Relaxed structures: SnSiC2

One point defect at a time was put into SnSiC2: C-on-Si antisite (site 1 of 3); C interstitial. The perfect cell has 36 atoms. Its lattice was held, and the atoms relaxed.

A neutral C-on-Si antisite (site 1 of 3) in SnSiC2 (P3m1), 36-atom cell, relaxed in PBE (GPAW):
{"group": "P31m", "cell": {"a": 5.801, "c": 16.516}, "sites": [["C", "1a", 0, 0, 0.1828], ["C", "1a", 0, 0, 0.2806], ["C", "1a", 0, 0, 0.9564], ["C", "2b", "1/3", "2/3", 0.2946], ["C", "2b", "1/3", "2/3", 0.9632], ["C", "3c", 0, 0.3298, 0.4405], ["C", "3c", 0, 0.3353, 0.7769], ["C", "3c", 0, 0.6666, 0.6282], ["C", "3c", 0, 0.7076, 0.1489], ["Si", "2b", "1/3", "2/3", 0.1814], ["Si", "3c", 0, 0.3321, 0.3272], ["Si", "3c", 0, 0.3346, 0.6636], ["Sn", "1a", 0, 0, 0.8268], ["Sn", "2b", "1/3", "2/3", 0.8305], ["Sn", "3c", 0, 0.6651, 0.4931], ["Sn", "3c", 0, 0.6746, 0.0134]]}

A neutral C interstitial in SnSiC2 (P3m1), 36-atom cell, spin-polarized, relaxed in PBE (GPAW):
37
Lattice="5.0235 -2.9003 0 -5.0235 -2.9003 0 0 0 -16.5155" pbc="T T T"
Sn -1.701 -2.707 -16.415
C -3.404 -3.761 -15.797
C 0.002 -3.761 -15.797
C 3.323 -3.644 -15.708
Sn -3.386 -3.796 -13.633
Sn -0.016 -3.796 -13.633
Sn 3.323 -3.753 -13.579
C 1.65 -4.765 -12.786
C -1.701 -4.728 -12.767
C -0.029 -1.864 -12.786
Si -1.701 -4.763 -10.917
Si 1.647 -4.779 -10.927
Si -0.025 -1.879 -10.927
C -0.025 -5.748 -10.361
C -1.701 -2.842 -10.36
C 1.647 -2.848 -10.361
Sn -1.701 -2.906 -8.165
Sn 1.643 -2.907 -8.155
Sn 5.002 -2.907 -8.155
C -3.366 -1.945 -7.315
C -0.036 -1.945 -7.315
C 3.323 -1.945 -7.326
Si -3.369 -1.964 -5.46
Si -0.033 -1.964 -5.46
Si 3.323 -1.957 -5.473
C -0.008 -3.913 -4.899
C 1.629 -1.013 -4.899
C -1.701 -0.986 -4.834
Si 0.067 -4.085 -3.018
Si 1.555 -1.185 -3.018
Si 3.323 -3.663 -2.937
C -1.701 -3.604 -2.488
C 1.543 -2.969 -2.401
C 0.079 -0.068 -2.401
C -1.701 -2.31 -1.982
Sn -0.029 -5.683 -0.174
Sn 1.651 -2.783 -0.174
